Relaxed structures: TiB2

Biaxial strain was applied to TiB2 in the (0001) plane. Positive strain is tensile. The atoms and the rest of the lattice relaxed, so that the only stress is the imposed one.

TiB2 (P6/mmm), -1% biaxial strain in the (0001) plane, relaxed in PBEsol (our DFT code):
{"group": "P6/mmm", "cell": {"a": 2.987, "c": 3.2}, "sites": [["B", "2d", "1/3", "2/3", 0.5], ["Ti", "1a", 0, 0, 0]]}

TiB2 (P6/mmm), -1% biaxial strain in the (0001) plane, relaxed in PBE (VASP):
{"group": "P6/mmm", "cell": {"a": 3.003, "c": 3.241}, "sites": [["B", "2d", "1/3", "2/3", 0.5], ["Ti", "1a", 0, 0, 0]]}

TiB2 (P6/mmm), -1% biaxial strain in the (0001) plane, relaxed in r2SCAN (our DFT code):
{"group": "P6/mmm", "cell": {"a": 2.995, "c": 3.237}, "sites": [["B", "2d", "1/3", "2/3", 0.5], ["Ti", "1a", 0, 0, 0]]}

TiB2 (P6/mmm), +1% biaxial strain in the (0001) plane, relaxed in PBEsol (our DFT code):
{"group": "P6/mmm", "cell": {"a": 3.048, "c": 3.17}, "sites": [["B", "2d", "1/3", "2/3", 0.5], ["Ti", "1a", 0, 0, 0]]}

TiB2 (P6/mmm), +1% biaxial strain in the (0001) plane, relaxed in PBE (VASP):
{"group": "P6/mmm", "cell": {"a": 3.063, "c": 3.211}, "sites": [["B", "2d", "1/3", "2/3", 0.5], ["Ti", "1a", 0, 0, 0]]}

TiB2 (P6/mmm), +1% biaxial strain in the (0001) plane, relaxed in r2SCAN (our DFT code):
{"group": "P6/mmm", "cell": {"a": 3.055, "c": 3.209}, "sites": [["B", "2d", "1/3", "2/3", 0.5], ["Ti", "1a", 0, 0, 0]]}

TiB2 (P6/mmm), +2% biaxial strain in the (0001) plane, relaxed in PBEsol (our DFT code):
{"group": "P6/mmm", "cell": {"a": 3.078, "c": 3.156}, "sites": [["B", "2d", "1/3", "2/3", 0.5], ["Ti", "1a", 0, 0, 0]]}

TiB2 (P6/mmm), +2% biaxial strain in the (0001) plane, relaxed in PBE (VASP):
{"group": "P6/mmm", "cell": {"a": 3.094, "c": 3.197}, "sites": [["B", "2d", "1/3", "2/3", 0.5], ["Ti", "1a", 0, 0, 0]]}

TiB2 (P6/mmm), +2% biaxial strain in the (0001) plane, relaxed in r2SCAN (our DFT code):
{"group": "P6/mmm", "cell": {"a": 3.085, "c": 3.195}, "sites": [["B", "2d", "1/3", "2/3", 0.5], ["Ti", "1a", 0, 0, 0]]}

TiB2 (P6/mmm), +2% biaxial strain in the (0001) plane, other dimensions held, relaxed in PBEsol (our DFT code):
{"group": "P6/mmm", "cell": {"a": 3.078, "c": 3.185}, "sites": [["B", "2d", "1/3", "2/3", 0.5], ["Ti", "1a", 0, 0, 0]]}

TiB2 (P6/mmm), +2% biaxial strain in the (0001) plane, other dimensions held, relaxed in PBE (VASP):
{"group": "P6/mmm", "cell": {"a": 3.094, "c": 3.226}, "sites": [["B", "2d", "1/3", "2/3", 0.5], ["Ti", "1a", 0, 0, 0]]}

TiB2 (P6/mmm), +2% biaxial strain in the (0001) plane, other dimensions held, relaxed in r2SCAN (our DFT code):
{"group": "P6/mmm", "cell": {"a": 3.085, "c": 3.223}, "sites": [["B", "2d", "1/3", "2/3", 0.5], ["Ti", "1a", 0, 0, 0]]}
